Relaxed structures: Rh2Co8Ni

In Rh2Co8Ni, every Rh atom was replaced by Ru, Pd, Ag or Ir. Each began in the structure of Rh2Co8Ni, and the atoms and the lattice relaxed within its symmetry.

Rh2Co8Ni (C2/m), spin-polarized, relaxed in PBEsol:
{"group": "C2/m", "cell": {"a": 12.733, "b": 3.556, "c": 5.608, "beta": 105.6}, "sites": [["Co", "4i", 0.0414, 0.5, 0.7284], ["Co", "4i", 0.0854, 0, 0.4495], ["Co", "4i", 0.1328, 0.5, 0.1694], ["Co", "4i", 0.1777, 0, 0.9094], ["Ni", "2a", 0, 0, 0], ["Rh", "4i", 0.2253, 0.5, 0.6426]]}

Ru2Co8Ni (C2/m), spin-polarized, relaxed in PBEsol:
{"group": "C2/m", "cell": {"a": 12.607, "b": 3.534, "c": 5.588, "beta": 105.94}, "sites": [["Co", "4i", 0.0432, 0.5, 0.727], ["Co", "4i", 0.0865, 0, 0.4518], ["Co", "4i", 0.1331, 0.5, 0.1719], ["Co", "4i", 0.1801, 0, 0.9115], ["Ni", "2a", 0, 0, 0], ["Ru", "4i", 0.2269, 0.5, 0.6391]]}

Pd2Co8Ni (C2/m), spin-polarized, relaxed in PBEsol:
{"group": "C2/m", "cell": {"a": 12.803, "b": 3.586, "c": 5.596, "beta": 105.17}, "sites": [["Co", "4i", 0.0383, 0.5, 0.7277], ["Co", "4i", 0.0836, 0, 0.4505], ["Co", "4i", 0.1323, 0.5, 0.1634], ["Co", "4i", 0.1751, 0, 0.9074], ["Ni", "2a", 0, 0, 0], ["Pd", "4i", 0.2245, 0.5, 0.6446]]}

Ag2Co8Ni (C2/m), spin-polarized, relaxed in PBEsol:
{"group": "C2/m", "cell": {"a": 12.946, "b": 3.625, "c": 5.631, "beta": 105.32}, "sites": [["Ag", "4i", 0.2232, 0.5, 0.6422], ["Co", "4i", 0.0323, 0.5, 0.7248], ["Co", "4i", 0.0807, 0, 0.4502], ["Co", "4i", 0.1307, 0.5, 0.1471], ["Co", "4i", 0.1726, 0, 0.9069], ["Ni", "2a", 0, 0, 0]]}

Ir2Co8Ni (C2/m), spin-polarized, relaxed in PBEsol:
{"group": "C2/m", "cell": {"a": 12.7, "b": 3.566, "c": 5.633, "beta": 106.16}, "sites": [["Co", "4i", 0.0423, 0.5, 0.7289], ["Co", "4i", 0.0854, 0, 0.45], ["Co", "4i", 0.1321, 0.5, 0.1713], ["Co", "4i", 0.1786, 0, 0.911], ["Ir", "4i", 0.2257, 0.5, 0.6434], ["Ni", "2a", 0, 0, 0]]}

Ag2Co8Ni (C2/m), held on the lattice of Rh2Co8Ni, spin-polarized, relaxed in r2SCAN:
{"group": "C2/m", "cell": {"a": 12.768, "b": 3.616, "c": 5.733, "beta": 107.09}, "sites": [["Ag", "4i", 0.2224, 0.5, 0.6397], ["Co", "4i", 0.0318, 0.5, 0.7275], ["Co", "4i", 0.0791, 0, 0.4422], ["Co", "4i", 0.1327, 0.5, 0.1464], ["Co", "4i", 0.1719, 0, 0.9034], ["Ni", "2a", 0, 0, 0]]}

Ag2Co8Ni (C2/m), held on the lattice of Rh2Co8Ni, spin-polarized, relaxed in PBEsol:
{"group": "C2/m", "cell": {"a": 12.732, "b": 3.556, "c": 5.608, "beta": 105.6}, "sites": [["Ag", "4i", 0.2237, 0.5, 0.6424], ["Co", "4i", 0.0337, 0.5, 0.7253], ["Co", "4i", 0.081, 0, 0.449], ["Co", "4i", 0.1307, 0.5, 0.1496], ["Co", "4i", 0.1737, 0, 0.9075], ["Ni", "2a", 0, 0, 0]]}
